Relaxed structures: Ga3AlN2As2

One point defect at a time was put into Ga3AlN2As2: As-on-Ga antisite (site 2 of 3); Al interstitial. The perfect cell has 32 atoms. Its lattice was held, and the atoms relaxed.

A neutral As-on-Ga antisite (site 2 of 3) in Ga3AlN2As2 (Cm), 32-atom cell, relaxed in r2SCAN (doubtful: the result may have an error that comes from the set-up or the analysis):
32
Lattice="0 -7.094 0 2.9056 3.547 -5.4622 10.5651 3.547 5.6184" pbc="T T T"
Ga 2.671 1.774 -4.518
Ga 2.704 -1.774 -4.43
N 4.339 1.774 -3.492
N 4.375 -1.774 -3.414
Al 4.215 -3.58 -2.41
Al 4.215 0.033 -2.41
Ga 1.249 -3.583 -1.663
Ga 1.249 0.036 -1.663
Ga 8.008 1.774 -1.657
As 7.559 -1.774 -1.27
As 6.286 0.215 -1.147
As 6.286 3.332 -1.147
N 2.979 -3.574 -0.78
N 2.979 0.027 -0.78
N 9.772 1.774 -0.841
N 10.152 5.321 -0.734
Ga 9.815 -0.077 0.278
Ga 9.815 3.624 0.278
Ga 2.95 -5.321 0.422
Ga 2.91 -1.774 0.368
Ga 6.5 -3.612 1.219
Ga 6.5 0.065 1.219
As 5.092 -1.774 1.486
As 11.842 0.002 1.627
As 11.842 3.545 1.627
As 4.981 1.774 1.846
N 8.251 -0.008 2.054
N 8.251 3.555 2.054
Al 8.182 -1.774 3.068
Al 8.257 1.774 3.115
As 10.319 -1.774 4.32
As 10.421 1.774 4.254

A neutral As-on-Ga antisite (site 2 of 3) in Ga3AlN2As2 (Cm), 32-atom cell, relaxed in PBEsol (doubtful: the result may have an error that comes from the set-up or the analysis):
32
Lattice="0 -7.0774 0 2.8838 3.5387 -5.4269 10.6071 3.5387 5.6467" pbc="T T T"
Ga 2.66 1.769 -4.486
Ga 2.696 -1.769 -4.393
N 4.336 1.769 -3.471
N 4.376 -1.769 -3.386
Al 4.204 -3.57 -2.391
Al 4.204 0.031 -2.391
Ga 1.257 -3.578 -1.631
Ga 1.257 0.039 -1.631
Ga 8.045 1.769 -1.647
As 7.56 -1.769 -1.116
As 6.282 0.255 -1.128
As 6.282 3.284 -1.128
N 9.791 1.769 -0.789
N 2.99 -3.565 -0.749
N 2.99 0.026 -0.749
N 10.105 5.308 -0.699
Ga 9.785 -0.066 0.344
Ga 9.785 3.605 0.344
Ga 2.913 -1.769 0.382
Ga 2.979 -5.308 0.455
Ga 6.527 -3.633 1.238
Ga 6.527 0.094 1.238
As 5.135 -1.769 1.455
As 11.851 0.002 1.676
As 11.851 3.537 1.676
As 5.001 1.769 1.943
N 8.302 -0.002 2.047
N 8.302 3.54 2.047
Al 8.204 -1.769 3.072
Al 8.268 1.769 3.123
As 10.34 -1.769 4.344
As 10.441 1.769 4.271

A neutral Al interstitial in Ga3AlN2As2 (Cm), 32-atom cell, relaxed in r2SCAN:
33
Lattice="0 -7.094 0 2.9056 3.547 -5.4622 10.5651 3.547 5.6184" pbc="T T T"
Ga 2.752 -1.741 -4.317
Ga 3.247 1.757 -4.153
Ga 5.911 -1.361 -3.805
N 4.163 -1.72 -2.954
N 3.843 1.801 -2.254
Al 4.178 -3.408 -2.049
Al 4.111 -0.061 -1.954
Ga 1.049 -3.288 -1.946
Ga 1.032 -0.16 -1.824
Ga 8.071 1.76 -1.736
Ga 8.053 -1.882 -1.63
As 6.546 -0.044 -1.471
As 6.537 3.481 -1.299
N 2.707 -3.276 -0.949
N 9.818 1.741 -0.862
N 2.693 -0.105 -0.776
N 9.755 5.279 -0.758
Al 2.708 -5.222 -0.749
Ga 2.564 -1.759 0.243
Ga 9.807 -0.112 0.356
Ga 9.786 3.573 0.379
Ga 6.707 -0.318 0.93
Ga 6.634 -3.452 1.032
As 4.947 -1.84 1.386
As 12.01 -0.13 1.402
As 5.627 1.619 1.546
As 11.959 3.69 1.493
N 8.401 -0.196 1.908
N 8.363 3.621 1.958
Al 8.003 1.729 2.881
Al 8.332 -1.819 3.073
As 9.988 1.781 4.307
As 10.503 -1.712 4.374

A neutral Al interstitial in Ga3AlN2As2 (Cm), 32-atom cell, relaxed in PBEsol:
33
Lattice="0 -7.0774 0 2.8838 3.5387 -5.4269 10.6071 3.5387 5.6467" pbc="T T T"
Ga 2.76 -1.709 -4.272
Ga 3.258 1.737 -4.08
Ga 5.948 -1.185 -3.756
N 4.178 -1.689 -2.929
N 3.849 1.802 -2.2
Al 4.186 -3.38 -2.033
Al 4.102 -0.062 -1.889
Ga 1.012 -0.174 -1.79
Ga 8.088 1.749 -1.69
Ga 8.064 -1.876 -1.621
As 6.543 -0.036 -1.405
As 6.544 3.472 -1.284
N 2.686 -3.244 -0.959
N 9.833 1.727 -0.809
Al 2.667 -5.185 -0.725
N 2.663 -0.084 -0.718
N 9.77 5.26 -0.739
Ga 2.569 -1.76 0.272
Ga 9.82 -0.109 0.379
Ga 9.788 3.545 0.404
Ga 6.75 -0.399 0.987
Ga 6.659 -3.497 1.056
As 4.935 -1.9 1.393
As 12.056 -0.139 1.402
As 5.597 1.549 1.495
As 11.967 3.71 1.544
N 8.442 -0.196 1.959
N 8.385 3.58 1.993
Al 8.034 1.697 2.896
Al 8.358 -1.834 3.108
Ga 11.65 0.307 3.67
As 10.538 -1.679 4.401
As 9.979 1.77 4.401
